Relaxed structures: Ba2Zr2O5

In Ba2Zr2O5, every O atom was replaced by N or S. Each began in the structure of Ba2Zr2O5, and the atoms and the lattice relaxed within its symmetry.

Ba2Zr2O5 (P4/mmm), relaxed in PBEsol (VASP):
{"group": "P4/mmm", "cell": {"a": 4.187, "c": 8.161}, "sites": [["Ba", "1a", 0, 0, 0], ["Ba", "1b", 0, 0, 0.5], ["O", "1c", 0.5, 0.5, 0], ["O", "4i", 0, 0.5, 0.2578], ["Zr", "2h", 0.5, 0.5, 0.2548]]}

Ba2Zr2O5 (P4/mmm), relaxed in SCAN (VASP):
{"group": "P4/mmm", "cell": {"a": 4.201, "c": 8.28}, "sites": [["Ba", "1a", 0, 0, 0], ["Ba", "1b", 0, 0, 0.5], ["O", "1c", 0.5, 0.5, 0], ["O", "4i", 0, 0.5, 0.2553], ["Zr", "2h", 0.5, 0.5, 0.2531]]}

Ba2Zr2O5 (P4/mmm), relaxed in LDA (SIESTA):
{"group": "P4/mmm", "cell": {"a": 4.165, "c": 8.055}, "sites": [["Ba", "1a", 0, 0, 0], ["Ba", "1b", 0, 0, 0.5], ["O", "1c", 0.5, 0.5, 0], ["O", "4i", 0, 0.5, 0.2593], ["Zr", "2h", 0.5, 0.5, 0.2562]]}

Ba2Zr2N5 (P4/mmm), relaxed in PBEsol (VASP):
{"group": "P4/mmm", "cell": {"a": 4.15, "c": 8.965}, "sites": [["Ba", "1a", 0, 0, 0], ["Ba", "1b", 0, 0, 0.5], ["N", "1c", 0.5, 0.5, 0], ["N", "4i", 0, 0.5, 0.2873], ["Zr", "2h", 0.5, 0.5, 0.2282]]}

Ba2Zr2N5 (P4/mmm), relaxed in SCAN (VASP):
{"group": "P4/mmm", "cell": {"a": 4.181, "c": 9.073}, "sites": [["Ba", "1a", 0, 0, 0], ["Ba", "1b", 0, 0, 0.5], ["N", "1c", 0.5, 0.5, 0], ["N", "4i", 0, 0.5, 0.2843], ["Zr", "2h", 0.5, 0.5, 0.2256]]}

Ba2Zr2S5 (P4/mmm), relaxed in PBEsol (VASP):
{"group": "P4/mmm", "cell": {"a": 4.983, "c": 8.992}, "sites": [["Ba", "1a", 0, 0, 0], ["Ba", "1b", 0, 0, 0.5], ["S", "1c", 0.5, 0.5, 0], ["S", "4i", 0, 0.5, 0.2808], ["Zr", "2h", 0.5, 0.5, 0.2679]]}

Ba2Zr2S5 (P4/mmm), relaxed in SCAN (VASP):
{"group": "P4/mmm", "cell": {"a": 5.028, "c": 9.168}, "sites": [["Ba", "1a", 0, 0, 0], ["Ba", "1b", 0, 0, 0.5], ["S", "1c", 0.5, 0.5, 0], ["S", "4i", 0, 0.5, 0.2803], ["Zr", "2h", 0.5, 0.5, 0.266]]}

Ba2Zr2S5 (P4/mmm), relaxed in LDA (SIESTA):
{"group": "P4/mmm", "cell": {"a": 4.96, "c": 8.91}, "sites": [["Ba", "1a", 0, 0, 0], ["Ba", "1b", 0, 0, 0.5], ["S", "1c", 0.5, 0.5, 0], ["S", "4i", 0, 0.5, 0.2807], ["Zr", "2h", 0.5, 0.5, 0.2685]]}

Ba2Zr2N5 (P4/mmm), held on the lattice of Ba2Zr2O5, relaxed in r2SCAN (VASP):
{"group": "P4/mmm", "cell": {"a": 4.207, "c": 8.296}, "sites": [["Ba", "1a", 0, 0, 0], ["Ba", "1b", 0, 0, 0.5], ["N", "1c", 0.5, 0.5, 0], ["N", "4i", 0, 0.5, 0.2893], ["Zr", "2h", 0.5, 0.5, 0.2395]]}

Ba2Zr2N5 (P4/mmm), held on the lattice of Ba2Zr2O5, relaxed in PBEsol (VASP):
{"group": "P4/mmm", "cell": {"a": 4.187, "c": 8.158}, "sites": [["Ba", "1a", 0, 0, 0], ["Ba", "1b", 0, 0, 0.5], ["N", "1c", 0.5, 0.5, 0], ["N", "4i", 0, 0.5, 0.2918], ["Zr", "2h", 0.5, 0.5, 0.2428]]}

Ba2Zr2N5 (P4/mmm), held on the lattice of Ba2Zr2O5, relaxed in SCAN (VASP):
{"group": "P4/mmm", "cell": {"a": 4.202, "c": 8.275}, "sites": [["Ba", "1a", 0, 0, 0], ["Ba", "1b", 0, 0, 0.5], ["N", "1c", 0.5, 0.5, 0], ["N", "4i", 0, 0.5, 0.2893], ["Zr", "2h", 0.5, 0.5, 0.2396]]}
